Relaxed structures: Ga3B4As7

In Ga3B4As7, every As atom was replaced by P or Sb. Each began in the structure of Ga3B4As7, and the atoms and the lattice relaxed within its symmetry.

Ga3B4As7 (R3m), relaxed in PBEsol:
{"group": "R3m", "cell": {"a": 3.629, "c": 63.445}, "sites": [["As", "3a", 0, 0, 0.136], ["As", "3a", 0, 0, 0.287], ["As", "3a", 0, 0, 0.4267], ["As", "3a", 0, 0, 0.5776], ["As", "3a", 0, 0, 0.7173], ["As", "3a", 0, 0, 0.8565], ["As", "3a", 0, 0, 0.9963], ["B", "3a", 0, 0, 0.1035], ["B", "3a", 0, 0, 0.2544], ["B", "3a", 0, 0, 0.3941], ["B", "3a", 0, 0, 0.9638], ["Ga", "3a", 0, 0, 0.5393], ["Ga", "3a", 0, 0, 0.679], ["Ga", "3a", 0, 0, 0.8186]]}

Ga3B4P7 (R3m), relaxed in PBEsol:
{"group": "R3m", "cell": {"a": 3.459, "c": 60.699}, "sites": [["B", "3a", 0, 0, 0.1031], ["B", "3a", 0, 0, 0.2547], ["B", "3a", 0, 0, 0.3941], ["B", "3a", 0, 0, 0.9637], ["Ga", "3a", 0, 0, 0.5397], ["Ga", "3a", 0, 0, 0.6791], ["Ga", "3a", 0, 0, 0.8185], ["P", "3a", 0, 0, 0.1354], ["P", "3a", 0, 0, 0.2871], ["P", "3a", 0, 0, 0.4264], ["P", "3a", 0, 0, 0.5782], ["P", "3a", 0, 0, 0.7175], ["P", "3a", 0, 0, 0.8564], ["P", "3a", 0, 0, 0.996]]}

Ga3B4Sb7 (R3m), relaxed in PBEsol:
{"group": "R3m", "cell": {"a": 3.939, "c": 68.984}, "sites": [["B", "3a", 0, 0, 0.0364], ["B", "3a", 0, 0, 0.6062], ["B", "3a", 0, 0, 0.7459], ["B", "3a", 0, 0, 0.8966], ["Ga", "3a", 0, 0, 0.181], ["Ga", "3a", 0, 0, 0.3208], ["Ga", "3a", 0, 0, 0.4607], ["Sb", "3a", 0, 0, 0.0035], ["Sb", "3a", 0, 0, 0.1434], ["Sb", "3a", 0, 0, 0.2829], ["Sb", "3a", 0, 0, 0.4226], ["Sb", "3a", 0, 0, 0.5733], ["Sb", "3a", 0, 0, 0.713], ["Sb", "3a", 0, 0, 0.8637]]}

Ga3B4P7 (R3m), held on the lattice of Ga3B4As7, relaxed in r2SCAN:
{"group": "R3m", "cell": {"a": 3.647, "c": 63.511}, "sites": [["B", "3a", 0, 0, 0.0357], ["B", "3a", 0, 0, 0.6054], ["B", "3a", 0, 0, 0.7449], ["B", "3a", 0, 0, 0.8962], ["Ga", "3a", 0, 0, 0.1821], ["Ga", "3a", 0, 0, 0.3217], ["Ga", "3a", 0, 0, 0.4614], ["P", "3a", 0, 0, 0.0037], ["P", "3a", 0, 0, 0.1434], ["P", "3a", 0, 0, 0.2826], ["P", "3a", 0, 0, 0.4222], ["P", "3a", 0, 0, 0.5735], ["P", "3a", 0, 0, 0.713], ["P", "3a", 0, 0, 0.8642]]}

Ga3B4P7 (R3m), held on the lattice of Ga3B4As7, relaxed in PBEsol:
{"group": "R3m", "cell": {"a": 3.629, "c": 63.444}, "sites": [["B", "3a", 0, 0, 0.1036], ["B", "3a", 0, 0, 0.2552], ["B", "3a", 0, 0, 0.3946], ["B", "3a", 0, 0, 0.9642], ["Ga", "3a", 0, 0, 0.5389], ["Ga", "3a", 0, 0, 0.6784], ["Ga", "3a", 0, 0, 0.8178], ["P", "3a", 0, 0, 0.1356], ["P", "3a", 0, 0, 0.287], ["P", "3a", 0, 0, 0.4265], ["P", "3a", 0, 0, 0.5781], ["P", "3a", 0, 0, 0.7175], ["P", "3a", 0, 0, 0.8565], ["P", "3a", 0, 0, 0.9961]]}
